Relaxed structures: NbWPd2Si2

In NbWPd2Si2, one Pd atom in 8 (site 1 of 2) was replaced by Cd or Pt. All runs used one cell of 24 atoms, in which the atoms and the lattice relaxed.

NbWPd2Si2 (P21/m), relaxed in HSE06:
{"group": "P2_1/m", "cell": {"a": 6.467, "b": 3.647, "c": 7.445, "beta": 90.82}, "sites": [["Nb", "2e", 0.0255, 0.75, 0.3428], ["Pd", "2e", 0.1498, 0.75, 0.9336], ["Pd", "2e", 0.3529, 0.25, 0.4342], ["Si", "2e", 0.2269, 0.25, 0.1348], ["Si", "2e", 0.2802, 0.75, 0.6367], ["W", "2e", 0.4754, 0.25, 0.8611]]}

Cd substituting for Pd (site 1 of 2) in NbWPd2Si2 (P21/m), 1 in 8, relaxed in r2SCAN:
24
Lattice="0 -7.4104 0 6.4301 -3.7052 0.0532 0.0615 3.7052 7.5463" pbc="T T T"
Pd 0.953 -4.598 0.495
Pd 0.953 -0.96 0.495
W 3.117 -2.779 1.007
Si 4.902 -8.263 1.091
Si 4.902 -4.705 1.091
W 3.032 -6.484 1.321
Nb 6.278 -6.484 2.631
Nb 6.266 -2.779 2.642
Si 1.79 -4.624 2.748
Si 1.79 -0.933 2.748
Pd 4.158 -4.61 3.327
Pd 4.158 -0.947 3.327
Pd 2.261 -6.484 4.263
Pd 2.276 -2.779 4.295
Si 4.652 -6.484 4.784
Si 4.648 -2.779 4.822
Nb 0.17 -4.634 4.931
Nb 0.17 -0.923 4.931
W 3.464 -4.859 6.48
W 3.464 -0.699 6.48
Si 1.406 0.926 6.508
Si 1.921 -2.779 6.629
Cd 5.77 -6.484 7.092
Pd 5.4 -2.779 7.056

Cd substituting for Pd (site 1 of 2) in NbWPd2Si2 (P21/m), 1 in 8, relaxed in PBEsol:
24
Lattice="0 -7.4099 0 6.3731 -3.705 0.049 0.0565 3.705 7.499" pbc="T T T"
Pd 0.952 -4.603 0.49
Pd 0.952 -0.955 0.49
W 3.083 -2.779 1.012
Si 4.863 -8.267 1.08
Si 4.863 -4.701 1.08
W 3.006 -6.484 1.32
Nb 6.222 -6.484 2.595
Nb 6.209 -2.779 2.607
Si 1.765 -4.623 2.738
Si 1.765 -0.934 2.738
Pd 4.125 -4.61 3.309
Pd 4.125 -0.948 3.309
Pd 2.235 -6.484 4.235
Pd 2.252 -2.779 4.258
Si 4.622 -6.484 4.739
Si 4.613 -2.779 4.785
Nb 0.171 -4.63 4.918
Nb 0.171 -0.927 4.918
W 3.426 -4.854 6.423
W 3.426 -0.703 6.423
Si 1.381 0.926 6.473
Si 1.89 -2.779 6.581
Cd 5.703 -6.484 7.047
Pd 5.336 -2.779 7.013

Cd substituting for Pd (site 1 of 2) in NbWPd2Si2 (P21/m), 1 in 8, relaxed in HSE06:
24
Lattice="0 -7.3731 0 6.4296 -3.6865 0.0485 0.0562 3.6865 7.5302" pbc="T T T"
Pd 0.952 -4.572 0.494
Pd 0.952 -0.958 0.494
W 3.12 -2.765 0.996
Si 4.907 -8.216 1.089
Si 4.907 -4.687 1.089
W 3.034 -6.451 1.315
Nb 6.279 -6.451 2.638
Nb 6.265 -2.765 2.646
Si 1.792 -4.602 2.739
Si 1.792 -0.927 2.739
Pd 4.156 -4.585 3.313
Pd 4.156 -0.945 3.313
Pd 2.256 -6.451 4.255
Pd 2.275 -2.765 4.291
Si 4.638 -6.451 4.772
Si 4.644 -2.765 4.806
Nb 0.165 -4.609 4.906
Nb 0.165 -0.921 4.906
W 3.454 -4.834 6.467
W 3.454 -0.696 6.467
Si 1.397 0.922 6.488
Si 1.915 -2.765 6.616
Pd 5.392 -2.765 7.032
Cd 5.763 -6.451 7.07

Pt substituting for Pd (site 1 of 2) in NbWPd2Si2 (P21/m), 1 in 8, relaxed in r2SCAN:
24
Lattice="0 -7.4326 0 6.4013 -3.7163 0.0569 0.0663 3.7163 7.4521" pbc="T T T"
Pd 0.96 -4.673 0.503
Pd 0.96 -0.901 0.503
Si 4.921 -8.369 1.026
W 3.066 -6.504 1.01
Si 4.921 -4.638 1.026
W 3.012 -2.787 1.236
Nb 6.278 -6.504 2.56
Nb 6.268 -2.787 2.599
Si 1.802 -4.654 2.736
Si 1.802 -0.92 2.736
Pd 4.174 -4.632 3.275
Pd 4.174 -0.942 3.275
Pd 2.258 -2.787 4.227
Pd 2.321 -6.504 4.253
Si 4.687 -6.504 4.706
Si 4.665 -2.787 4.802
Nb 0.202 -4.685 4.925
Nb 0.202 -0.889 4.925
W 3.426 -4.461 6.397
W 3.426 -1.114 6.397
Si 1.403 -2.787 6.455
Si 1.693 0.929 6.539
Pt 5.363 -6.504 6.956
Pd 5.625 -2.787 7.042

Pt substituting for Pd (site 1 of 2) in NbWPd2Si2 (P21/m), 1 in 8, relaxed in PBEsol:
24
Lattice="0 -7.4368 0 6.3456 -3.7184 0.0526 0.0611 3.7184 7.4076" pbc="T T T"
Pd 0.958 -4.67 0.498
Pd 0.958 -0.908 0.498
Si 4.878 -8.37 1.017
W 3.034 -6.507 1.016
Si 4.878 -4.644 1.017
W 2.991 -2.789 1.239
Nb 6.22 -6.507 2.527
Nb 6.208 -2.789 2.563
Si 1.774 -4.659 2.728
Si 1.774 -0.919 2.728
Pd 4.138 -4.635 3.258
Pd 4.138 -0.942 3.258
Pd 2.293 -6.507 4.217
Pd 2.233 -2.789 4.198
Si 4.651 -6.507 4.667
Si 4.632 -2.789 4.758
Nb 0.197 -4.687 4.911
Nb 0.197 -0.89 4.911
W 3.394 -4.474 6.342
W 3.394 -1.104 6.342
Si 1.389 -2.789 6.421
Si 1.675 0.93 6.495
Pt 5.308 -6.507 6.916
Pd 5.565 -2.789 6.997

Pt substituting for Pd (site 1 of 2) in NbWPd2Si2 (P21/m), 1 in 8, relaxed in HSE06:
24
Lattice="0 -7.3827 0 6.4096 -3.6913 0.0556 0.0651 3.6913 7.4334" pbc="T T T"
Pd 0.966 -4.646 0.503
Pd 0.966 -0.891 0.503
Si 4.946 -8.311 1.032
W 3.078 -6.46 1.001
Si 4.946 -4.608 1.032
W 3.015 -2.768 1.203
Nb 6.288 -6.46 2.565
Nb 6.277 -2.769 2.605
Si 1.81 -4.618 2.726
Si 1.81 -0.919 2.726
Pd 4.178 -4.601 3.264
Pd 4.178 -0.936 3.264
Pd 2.323 -6.46 4.242
Pd 2.261 -2.769 4.223
Si 4.686 -6.46 4.696
Si 4.663 -2.768 4.793
Nb 0.199 -4.653 4.9
Nb 0.199 -0.884 4.9
W 3.427 -4.443 6.395
Si 1.403 -2.769 6.433
W 3.427 -1.094 6.395
Si 1.663 0.923 6.51
Pt 5.373 -6.46 6.939
Pd 5.617 -2.769 7.019
